Relaxed structures: TaV5Rh2

In TaV5Rh2, every V atom was replaced by Ti, Mo or W. Each began in the structure of TaV5Rh2, and the atoms and the lattice relaxed within its symmetry.

TaV5Rh2 (P-4m2), relaxed in rVV10 (VASP):
{"group": "P-4m2", "cell": {"a": 4.855, "c": 4.933}, "sites": [["Rh", "2g", 0, 0.5, 0.7449], ["Ta", "1a", 0, 0, 0], ["V", "1d", 0, 0, 0.5], ["V", "4k", 0.251, 0.5, 0.2534]]}

TaTi5Rh2 (P-4m2), relaxed in PBEsol (our DFT code):
{"group": "P-4m2", "cell": {"a": 4.965, "c": 5.015}, "sites": [["Rh", "2g", 0, 0.5, 0.7531], ["Ta", "1a", 0, 0, 0], ["Ti", "1d", 0, 0, 0.5], ["Ti", "4k", 0.2494, 0.5, 0.252]]}

TaMo5Rh2 (P-4m2), relaxed in PBEsol (our DFT code):
{"group": "P-4m2", "cell": {"a": 4.939, "c": 5.002}, "sites": [["Mo", "1d", 0, 0, 0.5], ["Mo", "4k", 0.2485, 0.5, 0.2602], ["Rh", "2g", 0, 0.5, 0.7646], ["Ta", "1a", 0, 0, 0]]}

TaW5Rh2 (P-4m2), relaxed in PBEsol (our DFT code):
{"group": "P-4m2", "cell": {"a": 4.976, "c": 4.998}, "sites": [["Rh", "2g", 0, 0.5, 0.7615], ["Ta", "1a", 0, 0, 0], ["W", "1d", 0, 0, 0.5], ["W", "4k", 0.2494, 0.5, 0.2587]]}

TaW5Rh2 (P-4m2), relaxed in rVV10 (VASP):
{"group": "P-4m2", "cell": {"a": 5.055, "c": 5.095}, "sites": [["Rh", "2g", 0, 0.5, 0.7623], ["Ta", "1a", 0, 0, 0], ["W", "1d", 0, 0, 0.5], ["W", "4k", 0.2491, 0.5, 0.2594]]}

TaMo5Rh2 (P-4m2), held on the lattice of TaV5Rh2, relaxed in r2SCAN (our DFT code):
{"group": "P-4m2", "cell": {"a": 4.802, "c": 4.866}, "sites": [["Mo", "1d", 0, 0, 0.5], ["Mo", "4k", 0.2489, 0.5, 0.2584], ["Rh", "2g", 0, 0.5, 0.7628], ["Ta", "1a", 0, 0, 0]]}

TaMo5Rh2 (P-4m2), held on the lattice of TaV5Rh2, relaxed in PBEsol (our DFT code):
{"group": "P-4m2", "cell": {"a": 4.771, "c": 4.84}, "sites": [["Mo", "1d", 0, 0, 0.5], ["Mo", "4k", 0.2491, 0.5, 0.2571], ["Rh", "2g", 0, 0.5, 0.76], ["Ta", "1a", 0, 0, 0]]}
